Relaxed structures: LiBaBO3

In LiBaBO3, one B atom in 8 was replaced by Zn, Ga or Ge. All runs used one cell of 48 atoms, in which the atoms and the lattice relaxed.

LiBaBO3 (P21/c), relaxed in HSE06:
{"group": "P2_1/c", "cell": {"a": 6.516, "b": 7.104, "c": 7.471, "beta": 118.41}, "sites": [["B", "4e", 0.211, 0.1629, 0.9185], ["Ba", "4e", 0.3264, 0.6402, 0.1609], ["Li", "4e", 0.0941, 0.0717, 0.197], ["O", "4e", 0.0143, 0.1617, 0.7292], ["O", "4e", 0.2564, 0.0067, 0.0409], ["O", "4e", 0.3557, 0.1833, 0.4771]]}

LiBaBO3 (P21/c), relaxed in PBEsol:
{"group": "P2_1/c", "cell": {"a": 6.426, "b": 7.079, "c": 7.367, "beta": 117.76}, "sites": [["B", "4e", 0.2134, 0.1622, 0.9182], ["Ba", "4e", 0.3235, 0.6391, 0.1633], ["Li", "4e", 0.0971, 0.0713, 0.1984], ["O", "4e", 0.0152, 0.1609, 0.7262], ["O", "4e", 0.2599, 0.0027, 0.04], ["O", "4e", 0.358, 0.1813, 0.4784]]}

LiBaBO3 (P21/c), relaxed in r2SCAN:
{"group": "P2_1/c", "cell": {"a": 6.479, "b": 7.113, "c": 7.417, "beta": 117.76}, "sites": [["B", "4e", 0.2105, 0.1634, 0.9172], ["Ba", "4e", 0.3239, 0.6395, 0.1643], ["Li", "4e", 0.0958, 0.0711, 0.1976], ["O", "4e", 0.0138, 0.1622, 0.7276], ["O", "4e", 0.2566, 0.0054, 0.0382], ["O", "4e", 0.354, 0.1818, 0.4758]]}

LiBaBO3 (P21/c), relaxed in r2SCAN+rVV10:
{"group": "P2_1/c", "cell": {"a": 6.426, "b": 7.09, "c": 7.355, "beta": 117.39}, "sites": [["B", "4e", 0.2108, 0.1637, 0.9168], ["Ba", "4e", 0.3226, 0.6391, 0.166], ["Li", "4e", 0.097, 0.0706, 0.1983], ["O", "4e", 0.0139, 0.1623, 0.7263], ["O", "4e", 0.2574, 0.0043, 0.0373], ["O", "4e", 0.3539, 0.1805, 0.4758]]}

LiBaBO3 (P21/c), relaxed in B3LYP:
{"group": "P2_1/c", "cell": {"a": 6.621, "b": 7.145, "c": 7.617, "beta": 118.96}, "sites": [["B", "4e", 0.2108, 0.1625, 0.9198], ["Ba", "4e", 0.3277, 0.6415, 0.1555], ["Li", "4e", 0.093, 0.0722, 0.1963], ["O", "4e", 0.0156, 0.1609, 0.7319], ["O", "4e", 0.254, 0.0095, 0.0435], ["O", "4e", 0.3558, 0.1851, 0.4769]]}

Zn substituting for B in LiBaBO3 (P21/c), 1 in 8, spin-polarized, relaxed in HSE06:
48
Lattice="-3.5204 -0.018 6.618 6.607 7.2034 0.0123 -6.5454 7.1476 -0.0187" pbc="T T T"
O -2.427 9.406 0.166
O 4.168 9.434 0.196
O -4.984 7.075 0.252
O 1.56 7.104 0.254
B -1.635 8.342 0.492
B 4.957 8.368 0.575
Li -0.189 6.721 0.942
Ba 1.603 2.528 1.062
Ba 1.628 9.727 1.075
O -0.964 4.822 1.339
Li -6.627 6.638 1.261
O -0.688 11.909 1.532
O -0.976 8.314 1.714
O -0.995 1.2 1.782
Li -1.743 3.069 1.969
Li -1.658 10.206 2.01
Ba -3.362 6.117 2.222
Ba 3.311 6.194 2.265
Zn -0.046 5.013 2.848
B -0.061 11.914 2.764
O -3.271 10.682 3.024
O -3.308 3.558 3.078
O -5.921 5.8 3.129
O -4.098 8.454 3.439
O 2.483 8.535 3.444
O 1.11 6.079 3.627
O -0.196 10.799 3.565
O -0.246 3.415 3.758
B -3.399 9.573 3.831
B -3.436 2.433 3.865
Ba -6.724 8.089 4.354
Ba -0.104 8.213 4.422
Li -1.82 11.26 4.601
Li -1.844 4.044 4.697
O -2.248 6.045 4.753
O -2.343 13.201 4.803
O -2.891 2.442 5.14
O -2.8 9.597 5.086
Li -3.365 7.687 5.211
Li 3.107 7.668 5.259
Ba -5.151 4.512 5.499
Ba -5.018 11.691 5.646
B -8.384 5.954 6.052
B -1.767 5.989 6.058
O -4.991 7.246 6.252
O -7.699 4.827 6.447
O 1.565 7.229 6.41
O -1.123 4.863 6.506

Zn substituting for B in LiBaBO3 (P21/c), 1 in 8, spin-polarized, relaxed in PBEsol:
48
Lattice="-3.4364 -0.0235 6.5436 6.51 7.1706 0.0383 -6.4451 7.1111 -0.0543" pbc="T T T"
O -2.4 9.368 0.148
O -4.891 7.075 0.209
O 1.569 7.102 0.244
O 4.102 9.412 0.199
B -1.623 8.289 0.491
B 4.864 8.322 0.582
Li -0.152 6.663 0.969
Ba 1.527 2.541 1.089
Ba 1.587 9.7 1.081
Li -6.498 6.596 1.224
O -0.883 4.794 1.295
O -0.65 11.837 1.478
O -0.973 8.257 1.726
O -0.994 1.163 1.772
Li -1.676 3.061 1.971
Li -1.641 10.157 1.97
Ba -3.261 6.106 2.161
Ba 3.31 6.173 2.23
B -0.025 11.852 2.723
Zn -0.006 4.968 2.855
O -3.259 3.573 3.044
O -3.235 10.656 2.987
O -5.798 5.783 3.064
O -4.032 8.396 3.376
O 2.465 8.487 3.38
O -0.153 10.723 3.518
O 1.133 6.092 3.6
O -0.219 3.349 3.681
B -3.384 2.427 3.813
B -3.348 9.527 3.781
Ba -6.63 8.05 4.3
Ba -0.12 8.172 4.387
Li -1.761 11.204 4.55
Li -1.777 4.005 4.636
O -2.163 6.016 4.672
O -2.273 13.133 4.717
O -2.752 9.551 5.047
O -2.869 2.429 5.108
Li -3.301 7.636 5.146
Li 3.067 7.619 5.211
Ba -5.017 4.486 5.414
Ba -4.906 11.607 5.533
B -8.217 5.927 5.95
B -1.685 5.961 5.987
O -4.905 7.168 6.188
O 1.532 7.163 6.345
O -7.541 4.793 6.363
O -1.056 4.825 6.447

Zn substituting for B in LiBaBO3 (P21/c), 1 in 8, spin-polarized, relaxed in r2SCAN:
48
Lattice="-3.4591 -0.022 6.5906 6.5591 7.2033 0.0436 -6.495 7.1448 -0.0567" pbc="T T T"
O -4.942 7.088 0.204
O 1.565 7.115 0.237
O -2.401 9.408 0.164
O 4.153 9.453 0.217
B -1.626 8.332 0.498
B 4.912 8.364 0.598
Li -0.162 6.702 0.965
Ba 1.543 2.549 1.099
Ba 1.601 9.74 1.096
Li -6.555 6.632 1.228
O -0.895 4.817 1.318
O -0.66 11.897 1.501
O -0.976 8.297 1.73
O -1.002 1.173 1.785
Li -1.69 3.07 1.993
Li -1.646 10.203 1.992
Ba -3.293 6.135 2.176
Ba 3.341 6.204 2.243
B -0.038 11.914 2.741
Zn -0.015 5.005 2.864
O -3.244 10.69 3.019
O -3.271 3.574 3.076
O -5.861 5.807 3.075
O -4.051 8.443 3.418
O 2.49 8.53 3.438
O -0.168 10.792 3.537
O 1.129 6.107 3.617
O -0.23 3.392 3.691
B -3.394 2.431 3.845
B -3.361 9.568 3.815
Ba -6.687 8.087 4.336
Ba -0.119 8.22 4.428
Li -1.777 11.259 4.58
Li -1.793 4.029 4.666
O -2.189 6.04 4.712
O -2.302 13.191 4.766
O -2.853 2.431 5.126
O -2.76 9.592 5.075
Li -3.322 7.676 5.189
Li 3.094 7.658 5.257
Ba -5.051 4.509 5.445
Ba -4.929 11.668 5.58
B -8.291 5.95 5.987
B -1.707 5.983 6.022
O -4.929 7.218 6.241
O -7.61 4.82 6.389
O 1.563 7.213 6.407
O -1.074 4.851 6.473

Zn substituting for B in LiBaBO3 (P21/c), 1 in 8, spin-polarized, relaxed in r2SCAN+rVV10:
48
Lattice="-3.4026 -0.0232 6.5382 6.5011 7.1822 0.0677 -6.4368 7.1231 -0.0829" pbc="T T T"
O -4.891 7.076 0.172
O 1.564 7.101 0.23
O -2.378 9.389 0.156
O 4.122 9.439 0.23
B -1.613 8.308 0.495
B 4.868 8.345 0.615
Li -0.148 6.682 0.964
Ba 1.51 2.552 1.113
Ba 1.578 9.716 1.107
Li -6.489 6.616 1.196
O -0.858 4.796 1.296
O -0.64 11.863 1.477
O -0.966 8.269 1.73
O -0.996 1.166 1.781
Li -1.665 3.065 1.972
Li -1.628 10.177 1.97
Ba -3.243 6.124 2.136
Ba 3.333 6.188 2.227
B -0.022 11.881 2.72
Zn -0.002 5.001 2.851
O -5.798 5.802 3.031
O -3.213 10.666 2.997
O -3.235 3.571 3.051
O -4.005 8.409 3.383
O 2.486 8.499 3.422
O -0.143 10.752 3.507
O -0.202 3.372 3.65
O 1.132 6.105 3.604
B -3.344 2.42 3.808
B -3.32 9.534 3.781
Ba -6.629 8.062 4.298
Ba -0.117 8.202 4.414
Li -1.74 11.219 4.546
Li -1.755 4.009 4.63
O -2.155 6.01 4.665
O -2.27 13.14 4.72
O -2.717 9.554 5.041
O -2.802 2.412 5.089
Li -3.277 7.643 5.143
Li 3.081 7.63 5.232
Ba -4.965 4.5 5.38
Ba -4.845 11.631 5.513
B -8.195 5.926 5.915
B -1.666 5.958 5.973
O -4.871 7.185 6.195
O -7.519 4.796 6.321
O -1.036 4.826 6.427
O 1.563 7.186 6.38

Ge substituting for B in LiBaBO3 (P21/c), 1 in 8, spin-polarized, relaxed in PBEsol:
48
Lattice="-3.5253 0.0086 6.6259 6.5382 7.1143 -0.0002 -6.507 7.0858 0.0353" pbc="T T T"
O 4.119 9.331 0.146
O 1.6 7.102 0.245
O -2.431 9.326 0.225
O -4.975 7.068 0.288
B 4.879 8.237 0.53
B -1.661 8.246 0.579
Ba 1.552 2.589 1.077
Li -0.08 6.66 1.053
Ba 1.585 9.652 1.066
O -0.477 4.545 1.239
Li -6.585 6.578 1.311
O -0.669 11.772 1.54
O -1.064 1.12 1.795
O -0.99 8.234 1.806
Li -1.75 2.953 1.884
Li -1.671 10.117 2.047
Ba 3.281 6.143 2.228
Ba -3.411 6.133 2.288
B -0.07 11.791 2.795
O -3.244 3.532 3.004
Ge -0.387 4.944 2.972
O -3.267 10.614 3.059
O -5.871 5.782 3.176
O 0.99 5.965 3.368
O 2.389 8.449 3.421
O -4.152 8.396 3.497
O -0.219 10.682 3.612
B -3.436 2.437 3.839
O -0.226 3.414 3.837
B -3.436 9.517 3.884
Ba -6.735 8.032 4.442
Ba -0.13 8.133 4.396
Li -1.83 11.176 4.635
Li -1.88 4.005 4.804
O -2.361 13.101 4.826
O -2.586 5.897 4.927
O -2.933 2.461 5.142
O -2.869 9.556 5.161
Li -3.456 7.634 5.302
Li 3.078 7.635 5.283
Ba -5.09 4.528 5.53
Ba -4.99 11.597 5.672
B -8.346 5.957 6.107
B -1.84 5.955 6.106
O 1.512 7.138 6.348
O -5.04 7.141 6.382
O -7.643 4.843 6.522
O -1.043 4.889 6.47

Ge substituting for B in LiBaBO3 (P21/c), 1 in 8, spin-polarized, relaxed in r2SCAN+rVV10:
48
Lattice="-3.4857 0.0084 6.6035 6.5312 7.1229 0.0351 -6.5028 7.0972 -0.002" pbc="T T T"
O -4.972 7.068 0.235
O 1.591 7.102 0.245
O -2.411 9.351 0.224
O 4.129 9.352 0.19
B -1.657 8.266 0.578
B 4.89 8.264 0.565
Li -0.086 6.672 1.049
Ba 1.534 2.6 1.11
Ba 1.564 9.666 1.108
O -0.493 4.59 1.238
Li -6.568 6.596 1.272
O -0.661 11.793 1.525
O -1.028 1.145 1.781
O -0.999 8.244 1.807
Li -1.734 2.968 1.887
Li -1.661 10.135 2.034
Ba -3.374 6.151 2.241
Ba 3.312 6.153 2.219
B -0.065 11.816 2.776
O -3.223 3.535 3.016
Ge -0.365 4.962 2.962
O -5.874 5.801 3.121
O -3.242 10.621 3.064
O 1.001 5.975 3.347
O -4.119 8.402 3.489
O 2.43 8.45 3.456
O -0.201 10.7 3.579
B -3.398 2.43 3.835
O -0.205 3.426 3.792
B -3.393 9.511 3.869
Ba -6.73 8.046 4.422
Ba -0.148 8.138 4.427
Li -1.802 11.181 4.618
Li -1.854 4.011 4.778
O -2.364 13.094 4.815
O -2.564 5.907 4.914
O -2.885 2.453 5.129
O -2.804 9.536 5.133
Li -3.43 7.636 5.282
Li 3.097 7.638 5.294
Ba -5.046 4.531 5.475
Ba -4.928 11.612 5.61
B -8.324 5.949 6.047
B -1.817 5.957 6.087
O -1.021 4.893 6.439
O -5.004 7.16 6.367
O 1.544 7.157 6.373
O -7.621 4.838 6.457
